Computed properties of HfZrNi2Si4 (Pm)

HfZrNi2Si4 was modelled from HfZrTi2Si4 (Pm; itself made from TiSi by substitution) by replacing Ti by Ni.

Quantum ESPRESSO relaxed the cell in LDA, with GBRV 1.5 ultrasoft LDA pseudopotentials, cutoffs of 50 Ry for the orbitals and 400 Ry for the density, and Gaussian smearing of 0.1 eV. A copy was also relaxed with the machine-learned potential PET-OMat-S and PBEsol (VASP).

Computing times, on virtual CPUs of a shared server
Method | k-points | One run
LDA (Quantum ESPRESSO) | 7×9×5 | 1.9 min on 8 CPUs
PBEsol (VASP) | 7×9×5 | not given
r2SCAN (VASP) | 7×9×5 | not given
PET-OMat-S | n/a | under 1 s on 1 CPU
One run is the wall time to compute the 8-atom cell from scratch, at fixed geometry with those k-points, plus any analysis of its bands, orbitals and charges, which differs between methods.

The cell's proportions changed by 23% as it relaxed. The density of states is a broadened average over interpolated bands, and can be 20% or more from the value at the Fermi level itself. The properties listed below are for a state with no moment on Ni.

Property | Method and value
Formation energy (eV/atom) | LDA gives −0.692, PET-OMat-S gives −0.584, PBEsol gives −0.697
Volume per atom (Å³) | LDA gives 13.60, PET-OMat-S gives 14.35, PBEsol gives 13.92
Bulk modulus (GPa) | PET-OMat-S gives 140
Density of states at E_F (states/eV per atom) | LDA gives 0.26, PBEsol gives 0.27

It has no band gap in LDA.

At 0 K, PET-OMat-S finds no imaginary vibration in a supercell of 64 atoms.

data_HfZrNi2Si4
_symmetry_space_group_name_H-M 'Pm'
_symmetry_Int_Tables_number 6
_cell_length_a 5.113
_cell_length_b 3.809
_cell_length_c 5.588
_cell_angle_alpha 90
_cell_angle_beta 90.06
_cell_angle_gamma 90
loop_
_atom_site_label
_atom_site_fract_x
_atom_site_fract_y
_atom_site_fract_z
Si1 0.8613 0.5 0.6126
Si2 0.1418 0 0.4974
Si3 0.3641 0 0.887
Si4 0.6417 0.5 0.0047
Ni1 0.3653 0.5 0.647
Ni2 0.8587 0 0.8509
Zr1 0.1336 0.5 0.1575
Hf1 0.6335 0 0.3428